Relaxed structures: Ca4AsSe2Cl

In Ca4AsSe2Cl, a fraction x of the Ca atoms was replaced by Mg. Every composition used one cell of 8 atoms with 4 of these sites, and the atoms and the lattice relaxed.

Ca4AsSe2Cl (I4/mmm), relaxed in r2SCAN+rVV10 (our DFT code):
{"group": "I4/mmm", "cell": {"a": 5.866, "c": 11.932}, "sites": [["As", "2a", 0, 0, 0], ["Ca", "4c", 0, 0.5, 0], ["Ca", "4e", 0, 0, 0.2373], ["Cl", "2b", 0, 0, 0.5], ["Se", "4d", 0, 0.5, 0.25]]}

Ca4AsSe2Cl (I4/mmm), relaxed in PBE0 (our DFT code):
{"group": "I4/mmm", "cell": {"a": 5.898, "c": 12.067}, "sites": [["As", "2a", 0, 0, 0], ["Ca", "4c", 0, 0.5, 0], ["Ca", "4e", 0, 0, 0.2354], ["Cl", "2b", 0, 0, 0.5], ["Se", "4d", 0, 0.5, 0.25]]}

Ca4AsSe2Cl (I4/mmm), relaxed in PBEsol+D3 (SIESTA):
{"group": "I4/mmm", "cell": {"a": 5.813, "c": 11.784}, "sites": [["As", "2a", 0, 0, 0], ["Ca", "4c", 0, 0.5, 0], ["Ca", "4e", 0, 0, 0.2389], ["Cl", "2b", 0, 0, 0.5], ["Se", "4d", 0, 0.5, 0.25]]}

Ca3MgAsSe2Cl (Immm), relaxed in PBEsol (our DFT code):
{"group": "Immm", "cell": {"a": 5.69, "b": 5.834, "c": 11.582}, "sites": [["As", "2a", 0, 0, 0], ["Ca", "2d", 0, 0.5, 0], ["Ca", "4i", 0, 0, 0.2419], ["Cl", "2c", 0, 0, 0.5], ["Mg", "2b", 0, 0.5, 0.5], ["Se", "4j", 0, 0.5, 0.2584]]}

Ca3MgAsSe2Cl (Immm), relaxed in r2SCAN (our DFT code):
{"group": "Immm", "cell": {"a": 5.74, "b": 5.895, "c": 11.697}, "sites": [["As", "2a", 0, 0, 0], ["Ca", "2d", 0, 0.5, 0], ["Ca", "4i", 0, 0, 0.2406], ["Cl", "2c", 0, 0, 0.5], ["Mg", "2b", 0, 0.5, 0.5], ["Se", "4j", 0, 0.5, 0.2593]]}

Ca3MgAsSe2Cl (Immm), relaxed in PBE0 (our DFT code):
{"group": "Immm", "cell": {"a": 5.741, "b": 5.901, "c": 11.732}, "sites": [["As", "2a", 0, 0, 0], ["Ca", "2d", 0, 0.5, 0], ["Ca", "4i", 0, 0, 0.2405], ["Cl", "2c", 0, 0, 0.5], ["Mg", "2b", 0, 0.5, 0.5], ["Se", "4j", 0, 0.5, 0.2596]]}

Ca2Mg2AsSe2Cl (Imm2), relaxed in PBEsol (our DFT code):
{"group": "Imm2", "cell": {"a": 5.571, "b": 5.747, "c": 11.482}, "sites": [["As", "2a", 0, 0, 0.0063], ["Ca", "2a", 0, 0, 0.7615], ["Ca", "2b", 0, 0.5, 0.0017], ["Cl", "2a", 0, 0, 0.5004], ["Mg", "2a", 0, 0, 0.2284], ["Mg", "2b", 0, 0.5, 0.4995], ["Se", "2b", 0, 0.5, 0.2597], ["Se", "2b", 0, 0.5, 0.7424]]}

Ca2Mg2AsSe2Cl (Imm2), relaxed in r2SCAN+rVV10 (our DFT code):
{"group": "Imm2", "cell": {"a": 5.587, "b": 5.77, "c": 11.548}, "sites": [["As", "2a", 0, 0, 0.0063], ["Ca", "2a", 0, 0, 0.7619], ["Ca", "2b", 0, 0.5, 0.0017], ["Cl", "2a", 0, 0, 0.5016], ["Mg", "2a", 0, 0, 0.2261], ["Mg", "2b", 0, 0.5, 0.4998], ["Se", "2b", 0, 0.5, 0.2603], ["Se", "2b", 0, 0.5, 0.7423]]}

Ca2Mg2AsSe2Cl (Imm2), relaxed in PBE0 (our DFT code):
{"group": "Imm2", "cell": {"a": 5.599, "b": 5.798, "c": 11.664}, "sites": [["As", "2a", 0, 0, 0.0062], ["Ca", "2a", 0, 0, 0.7626], ["Ca", "2b", 0, 0.5, 0.0016], ["Cl", "2a", 0, 0, 0.5036], ["Mg", "2a", 0, 0, 0.2237], ["Mg", "2b", 0, 0.5, 0.4995], ["Se", "2b", 0, 0.5, 0.2608], ["Se", "2b", 0, 0.5, 0.7421]]}

Ca2Mg2AsSe2Cl (Imm2), relaxed in PBEsol+D3 (SIESTA):
{"group": "Imm2", "cell": {"a": 5.573, "b": 5.718, "c": 11.408}, "sites": [["As", "2a", 0, 0, 0.0067], ["Ca", "2a", 0, 0, 0.7611], ["Ca", "2b", 0, 0.5, 0.0014], ["Cl", "2a", 0, 0, 0.4975], ["Mg", "2a", 0, 0, 0.2323], ["Mg", "2b", 0, 0.5, 0.4992], ["Se", "2b", 0, 0.5, 0.2586], ["Se", "2b", 0, 0.5, 0.7433]]}

CaMg3AsSe2Cl (Immm), relaxed in PBEsol (our DFT code):
{"group": "Immm", "cell": {"a": 5.401, "b": 5.616, "c": 11.506}, "sites": [["As", "2a", 0, 0, 0], ["Ca", "2d", 0, 0.5, 0], ["Cl", "2c", 0, 0, 0.5], ["Mg", "2b", 0, 0.5, 0.5], ["Mg", "4i", 0, 0, 0.2241], ["Se", "4j", 0, 0.5, 0.2578]]}

CaMg3AsSe2Cl (Immm), relaxed in r2SCAN (our DFT code):
{"group": "Immm", "cell": {"a": 5.406, "b": 5.652, "c": 11.684}, "sites": [["As", "2a", 0, 0, 0], ["Ca", "2d", 0, 0.5, 0], ["Cl", "2c", 0, 0, 0.5], ["Mg", "2b", 0, 0.5, 0.5], ["Mg", "4i", 0, 0, 0.22], ["Se", "4j", 0, 0.5, 0.2574]]}

CaMg3AsSe2Cl (Immm), relaxed in PBE0 (our DFT code):
{"group": "Immm", "cell": {"a": 5.404, "b": 5.656, "c": 11.687}, "sites": [["As", "2a", 0, 0, 0], ["Ca", "2d", 0, 0.5, 0], ["Cl", "2c", 0, 0, 0.5], ["Mg", "2b", 0, 0.5, 0.5], ["Mg", "4i", 0, 0, 0.2202], ["Se", "4j", 0, 0.5, 0.2577]]}

Mg4AsSe2Cl (I4/mmm), relaxed in PBEsol (our DFT code):
{"group": "I4/mmm", "cell": {"a": 5.371, "c": 11.286}, "sites": [["As", "2a", 0, 0, 0], ["Cl", "2b", 0, 0, 0.5], ["Mg", "4c", 0, 0.5, 0], ["Mg", "4e", 0, 0, 0.2288], ["Se", "4d", 0, 0.5, 0.25]]}

Mg4AsSe2Cl (I4/mmm), relaxed in r2SCAN (our DFT code):
{"group": "I4/mmm", "cell": {"a": 5.368, "c": 11.502}, "sites": [["As", "2a", 0, 0, 0], ["Cl", "2b", 0, 0, 0.5], ["Mg", "4c", 0, 0.5, 0], ["Mg", "4e", 0, 0, 0.2236], ["Se", "4d", 0, 0.5, 0.25]]}

Mg4AsSe2Cl (I4/mmm), relaxed in r2SCAN+rVV10 (our DFT code):
{"group": "I4/mmm", "cell": {"a": 5.36, "c": 11.391}, "sites": [["As", "2a", 0, 0, 0], ["Cl", "2b", 0, 0, 0.5], ["Mg", "4c", 0, 0.5, 0], ["Mg", "4e", 0, 0, 0.2255], ["Se", "4d", 0, 0.5, 0.25]]}

Mg4AsSe2Cl (I4/mmm), relaxed in PBE0 (our DFT code):
{"group": "I4/mmm", "cell": {"a": 5.369, "c": 11.475}, "sites": [["As", "2a", 0, 0, 0], ["Cl", "2b", 0, 0, 0.5], ["Mg", "4c", 0, 0.5, 0], ["Mg", "4e", 0, 0, 0.2245], ["Se", "4d", 0, 0.5, 0.25]]}

Mg4AsSe2Cl (I4/mmm), relaxed in PBEsol+D3 (SIESTA):
{"group": "I4/mmm", "cell": {"a": 5.395, "c": 11.17}, "sites": [["As", "2a", 0, 0, 0], ["Cl", "2b", 0, 0, 0.5], ["Mg", "4c", 0, 0.5, 0], ["Mg", "4e", 0, 0, 0.233], ["Se", "4d", 0, 0.5, 0.25]]}
